Relaxed structures: HfZr2TiN2

Films of HfZr2TiN2 with (010) faces were cut to different thicknesses. Each has the bulk's composition, and bare surfaces. Indices refer to the conventional cell of the ordered crystal (Amm2). The in-plane lattice was held at the bulk's, and all atoms relaxed.

The (010) surface of HfZr2TiN2 (Amm2), 3.8 Å film, relaxed in PBE (Quantum ESPRESSO):
6
Lattice="7.2982 0 0 0 3.2294 0 0 0 16.1676" pbc="T T F"
Zr 3.601 1.615 6.646
Ti 1.451 0 8.084
N 3.603 0 8.084
Hf 5.897 0 8.084
N 0.093 1.615 8.084
Zr 3.601 1.615 9.521

The (010) surface of HfZr2TiN2 (Amm2), 7.7 Å film, relaxed in PBE (Quantum ESPRESSO):
12
Lattice="7.2982 0 0 0 3.2294 0 0 0 20.0131" pbc="T T F"
Zr 3.554 1.615 6.694
Hf 5.868 0 7.968
N 0.095 1.615 7.979
Ti 1.459 0 8.111
N 3.605 0 8.164
Zr 3.664 1.615 9.688
Zr 0.015 1.615 10.325
N 7.254 0 11.849
Ti 5.108 0 11.902
Hf 2.219 0 12.045
N 3.744 1.615 12.034
Zr 7.204 1.615 13.319

The (010) surface of HfZr2TiN2 (Amm2), 11.5 Å film, relaxed in PBE (Quantum ESPRESSO):
18
Lattice="7.2982 0 0 0 3.2294 0 0 0 23.8586" pbc="T T F"
Zr 3.538 1.615 6.67
Hf 5.893 0 7.938
N 0.126 1.615 7.999
N 3.626 0 8.133
Ti 1.467 0 8.221
Zr 3.715 1.615 9.668
Zr 7.226 1.615 10.349
Hf 2.152 0 11.929
Ti 5.099 0 11.929
N 7.199 0 11.929
N 3.7 1.615 11.929
Zr 7.226 1.615 13.509
Zr 3.715 1.615 14.191
Ti 1.467 0 15.637
N 3.626 0 15.726
Hf 5.893 0 15.921
N 0.126 1.615 15.859
Zr 3.538 1.615 17.189

The (010) surface of HfZr2TiN2 (Amm2), 15.4 Å film, relaxed in PBE (Quantum ESPRESSO):
24
Lattice="7.2982 0 0 0 3.2294 0 0 0 27.7041" pbc="T T F"
Zr 3.544 1.615 6.677
Hf 5.921 0 7.907
N 0.158 1.615 7.999
N 3.657 0 8.138
Ti 1.491 0 8.259
Zr 3.759 1.615 9.674
Zr 7.19 1.615 10.349
Hf 2.143 0 11.892
N 7.192 0 11.926
N 3.693 1.615 11.934
Ti 5.082 0 12.007
Zr 7.256 1.615 13.505
Zr 3.607 1.615 14.199
Ti 1.433 0 15.697
N 3.543 0 15.778
Hf 5.793 0 15.812
N 0.044 1.615 15.77
Zr 3.541 1.615 17.355
Zr 0.11 1.615 18.03
Ti 5.14 0 19.445
N 0.008 0 19.567
N 3.807 1.615 19.705
Hf 2.272 0 19.797
Zr 7.193 1.615 21.027
